Relaxed structures: GeSiCSn

One point defect at a time was put into GeSiCSn: Sn-on-Ge antisite; Sn vacancy; Ge-on-Sn antisite. The perfect cell has 36 atoms. Its lattice was held, and the atoms relaxed.

A neutral Sn-on-Ge antisite in GeSiCSn (P3m1), 36-atom cell, relaxed in PBEsol (GPAW):
{"group": "R3m", "cell": {"a": 11.124, "c": 18.545}, "sites": [["C", "9b", 0.1092, 0.5546, 0.3928], ["C", "9b", 0.1098, 0.5549, 0.7307], ["C", "9b", 0.1106, 0.5553, 0.0621], ["Ge", "3a", 0, 0, 0.2421], ["Ge", "3a", 0, 0, 0.5741], ["Ge", "18c", 0.0002, 0.332, 0.2412], ["Si", "9b", 0.1027, 0.5514, 0.6285], ["Si", "9b", 0.1093, 0.5547, 0.2903], ["Si", "9b", 0.1108, 0.5554, 0.9592], ["Sn", "3a", 0, 0, 0.1005], ["Sn", "3a", 0, 0, 0.4329], ["Sn", "3a", 0, 0, 0.7585], ["Sn", "3a", 0, 0, 0.9039], ["Sn", "18c", 0.0001, 0.3324, 0.7667]]}

A neutral Sn vacancy in GeSiCSn (P3m1), 36-atom cell, relaxed in PBEsol (GPAW):
{"group": "R3m", "cell": {"a": 11.124, "c": 18.545}, "sites": [["C", "9b", 0.0774, 0.5387, 0.7248], ["C", "9b", 0.1109, 0.2217, 0.395], ["C", "9b", 0.1111, 0.2221, 0.7301], ["Ge", "3a", 0, 0, 0.2165], ["Ge", "3a", 0, 0, 0.5745], ["Ge", "3a", 0, 0, 0.913], ["Ge", "18c", 0.0044, 0.3334, 0.2406], ["Si", "9b", 0.1028, 0.2055, 0.2935], ["Si", "9b", 0.1033, 0.5516, 0.6289], ["Si", "9b", 0.111, 0.2219, 0.6283], ["Sn", "3a", 0, 0, 0.4328], ["Sn", "3a", 0, 0, 0.7696], ["Sn", "18c", 0.0022, 0.3346, 0.0997]]}

A neutral Ge-on-Sn antisite in GeSiCSn (P3m1), 36-atom cell, relaxed in PBEsol (GPAW):
{"group": "R3m", "cell": {"a": 11.124, "c": 18.545}, "sites": [["C", "9b", 0.1043, 0.2086, 0.0638], ["C", "9b", 0.1108, 0.2215, 0.3942], ["C", "9b", 0.111, 0.222, 0.728], ["Ge", "3a", 0, 0, 0.0984], ["Ge", "3a", 0, 0, 0.2348], ["Ge", "3a", 0, 0, 0.574], ["Ge", "3a", 0, 0, 0.9066], ["Ge", "18c", 0.0005, 0.3347, 0.5753], ["Si", "9b", 0.1095, 0.2189, 0.9604], ["Si", "9b", 0.11, 0.22, 0.2909], ["Si", "9b", 0.1111, 0.2221, 0.6252], ["Sn", "3a", 0, 0, 0.4325], ["Sn", "3a", 0, 0, 0.7657], ["Sn", "18c", 0.0027, 0.3352, 0.7665]]}
